Relaxed structures: MnRu2As

In MnRu2As, one Ru atom in 16 was replaced by Fe, Co or Au. All runs used one cell of 32 atoms, in which the atoms and the lattice relaxed.

Fe substituting for Ru in MnRu2As (Fm-3m), 1 in 16, spin-polarized, relaxed in PBEsol:
{"group": "F-43m", "cell": {"a": 11.882}, "sites": [["As", "16e", 0.1215, 0.1215, 0.8785], ["As", "16e", 0.1258, 0.1258, 0.3742], ["Fe", "4a", 0, 0, 0], ["Mn", "16e", 0.1225, 0.1225, 0.1225], ["Mn", "16e", 0.1257, 0.1257, 0.6257], ["Ru", "4b", 0, 0, 0.5], ["Ru", "4c", 0.25, 0.25, 0.25], ["Ru", "4d", 0.25, 0.25, 0.75], ["Ru", "24f", 0, 0, 0.2523], ["Ru", "24g", 0.0001, 0.25, 0.25]]}

Fe substituting for Ru in MnRu2As (Fm-3m), 1 in 16, spin-polarized, relaxed in r2SCAN:
{"group": "F-43m", "cell": {"a": 11.962}, "sites": [["As", "16e", 0.1214, 0.1214, 0.8786], ["As", "16e", 0.1259, 0.1259, 0.3741], ["Fe", "4a", 0, 0, 0], ["Mn", "16e", 0.1225, 0.1225, 0.1225], ["Mn", "16e", 0.1258, 0.1258, 0.6258], ["Ru", "4b", 0, 0, 0.5], ["Ru", "4c", 0.25, 0.25, 0.25], ["Ru", "4d", 0.25, 0.25, 0.75], ["Ru", "24f", 0, 0, 0.2527], ["Ru", "24g", 0.0003, 0.25, 0.25]]}

Co substituting for Ru in MnRu2As (Fm-3m), 1 in 16, spin-polarized, relaxed in PBEsol:
{"group": "F-43m", "cell": {"a": 11.891}, "sites": [["As", "16e", 0.1235, 0.1235, 0.8765], ["As", "16e", 0.1258, 0.1258, 0.3742], ["Co", "4a", 0, 0, 0], ["Mn", "16e", 0.1224, 0.1224, 0.1224], ["Mn", "16e", 0.1252, 0.1252, 0.6252], ["Ru", "4b", 0, 0, 0.5], ["Ru", "4c", 0.25, 0.25, 0.25], ["Ru", "4d", 0.25, 0.25, 0.75], ["Ru", "24f", 0, 0, 0.2503], ["Ru", "24g", 0.0006, 0.25, 0.25]]}

Co substituting for Ru in MnRu2As (Fm-3m), 1 in 16, spin-polarized, relaxed in r2SCAN:
{"group": "F-43m", "cell": {"a": 11.971}, "sites": [["As", "16e", 0.124, 0.124, 0.876], ["As", "16e", 0.1259, 0.1259, 0.3741], ["Co", "4a", 0, 0, 0], ["Mn", "16e", 0.1223, 0.1223, 0.1223], ["Mn", "16e", 0.1251, 0.1251, 0.6251], ["Ru", "4b", 0, 0, 0.5], ["Ru", "4c", 0.25, 0.25, 0.25], ["Ru", "4d", 0.25, 0.25, 0.75], ["Ru", "24f", 0, 0, 0.25], ["Ru", "24g", 0.0009, 0.25, 0.25]]}

Au substituting for Ru in MnRu2As (Fm-3m), 1 in 16, spin-polarized, relaxed in PBEsol:
{"group": "F-43m", "cell": {"a": 11.981}, "sites": [["As", "16e", 0.1254, 0.1254, 0.3746], ["As", "16e", 0.1291, 0.1291, 0.8709], ["Au", "4a", 0, 0, 0], ["Mn", "16e", 0.1244, 0.1244, 0.6244], ["Mn", "16e", 0.125, 0.125, 0.125], ["Ru", "4b", 0, 0, 0.5], ["Ru", "4c", 0.25, 0.25, 0.25], ["Ru", "4d", 0.25, 0.25, 0.75], ["Ru", "24f", 0, 0, 0.2561], ["Ru", "24g", 0.0005, 0.25, 0.75]]}
